Relaxed structures: KNaMg2Bi2

One point defect at a time was put into KNaMg2Bi2: Mg-on-Na antisite; Mg vacancy; K vacancy. The perfect cell has 24 atoms. Its lattice was held, and the atoms relaxed.

KNaMg2Bi2 (P4mm), relaxed in r2SCAN:
{"group": "P4mm", "cell": {"a": 4.811, "c": 8.175}, "sites": [["Bi", "1a", 0, 0, 0.5727], ["Bi", "1b", 0.5, 0.5, 0.1422], ["K", "1a", 0, 0, 0.9997], ["Mg", "2c", 0, 0.5, 0.3566], ["Na", "1b", 0.5, 0.5, 0.6968]]}

A neutral Mg-on-Na antisite in KNaMg2Bi2 (P4mm), 24-atom cell, spin-polarized, relaxed in r2SCAN:
{"group": "I4mm", "cell": {"a": 9.622, "c": 16.351}, "sites": [["Bi", "2a", 0, 0, 0.1812], ["Bi", "2a", 0, 0, 0.6812], ["Bi", "4b", 0, 0.5, 0.1769], ["Bi", "8c", 0.2474, 0.2474, 0.4619], ["K", "8c", 0.2477, 0.2477, 0.2504], ["Mg", "2a", 0, 0, 0.4127], ["Mg", "8d", 0, 0.2474, 0.5718], ["Mg", "8d", 0, 0.2489, 0.0705], ["Na", "2a", 0, 0, 0.9019], ["Na", "4b", 0, 0.5, 0.4009]]}

A neutral Mg-on-Na antisite in KNaMg2Bi2 (P4mm), 24-atom cell, spin-polarized, relaxed in PBEsol:
{"group": "I4mm", "cell": {"a": 9.56, "c": 16.277}, "sites": [["Bi", "2a", 0, 0, 0.1831], ["Bi", "2a", 0, 0, 0.6825], ["Bi", "4b", 0, 0.5, 0.1789], ["Bi", "8c", 0.2465, 0.2465, 0.4604], ["K", "8c", 0.2482, 0.2482, 0.2497], ["Mg", "2a", 0, 0, 0.4126], ["Mg", "8d", 0, 0.2481, 0.5723], ["Mg", "8d", 0, 0.2495, 0.0703], ["Na", "2a", 0, 0, 0.9018], ["Na", "4b", 0, 0.5, 0.4009]]}

A neutral Mg vacancy in KNaMg2Bi2 (P4mm), 24-atom cell, spin-polarized, relaxed in r2SCAN:
{"group": "Imm2", "cell": {"a": 9.622, "b": 9.622, "c": 16.351}, "sites": [["Bi", "4c", 0.2356, 0, 0.9285], ["Bi", "4c", 0.2493, 0.5, 0.9292], ["Bi", "4d", 0, 0.2527, 0.7097], ["Bi", "4d", 0, 0.2559, 0.22], ["K", "4d", 0, 0.2574, 0.0046], ["K", "4d", 0, 0.2584, 0.4935], ["Mg", "2a", 0, 0, 0.3234], ["Mg", "2a", 0, 0, 0.8142], ["Mg", "2b", 0, 0.5, 0.8198], ["Mg", "8e", 0.2472, 0.2488, 0.8218], ["Na", "4c", 0.2398, 0, 0.1501], ["Na", "4c", 0.2453, 0.5, 0.1566]]}

A neutral Mg vacancy in KNaMg2Bi2 (P4mm), 24-atom cell, spin-polarized, relaxed in PBEsol:
{"group": "Imm2", "cell": {"a": 9.56, "b": 9.56, "c": 16.277}, "sites": [["Bi", "4c", 0.2463, 0, 0.9254], ["Bi", "4c", 0.2484, 0.5, 0.9319], ["Bi", "4d", 0, 0.2532, 0.709], ["Bi", "4d", 0, 0.2537, 0.2189], ["K", "4d", 0, 0.2511, 0.0031], ["K", "4d", 0, 0.2561, 0.494], ["Mg", "2a", 0, 0, 0.3248], ["Mg", "2a", 0, 0, 0.8166], ["Mg", "2b", 0, 0.5, 0.8212], ["Mg", "8e", 0.2474, 0.2511, 0.8215], ["Na", "4c", 0.2433, 0, 0.1497], ["Na", "4c", 0.2446, 0.5, 0.1581]]}

A neutral K vacancy in KNaMg2Bi2 (P4mm), 24-atom cell, relaxed in r2SCAN:
{"group": "I4mm", "cell": {"a": 9.622, "c": 16.351}, "sites": [["Bi", "2a", 0, 0, 0.2105], ["Bi", "2a", 0, 0, 0.7136], ["Bi", "4b", 0, 0.5, 0.2161], ["Bi", "8c", 0.2494, 0.2494, 0.9307], ["K", "2a", 0, 0, 0.5015], ["K", "4b", 0, 0.5, 0.0009], ["Mg", "8d", 0, 0.2459, 0.8245], ["Mg", "8d", 0, 0.2473, 0.3227], ["Na", "8c", 0.2384, 0.2384, 0.145]]}

A neutral K vacancy in KNaMg2Bi2 (P4mm), 24-atom cell, relaxed in PBEsol:
{"group": "I4mm", "cell": {"a": 9.56, "c": 16.277}, "sites": [["Bi", "2a", 0, 0, 0.2084], ["Bi", "2a", 0, 0, 0.7118], ["Bi", "4b", 0, 0.5, 0.2148], ["Bi", "8c", 0.249, 0.249, 0.9319], ["K", "2a", 0, 0, 0.5001], ["K", "4b", 0, 0.5, 0.0002], ["Mg", "8d", 0, 0.2462, 0.8241], ["Mg", "8d", 0, 0.2467, 0.3227], ["Na", "8c", 0.2412, 0.2412, 0.1465]]}
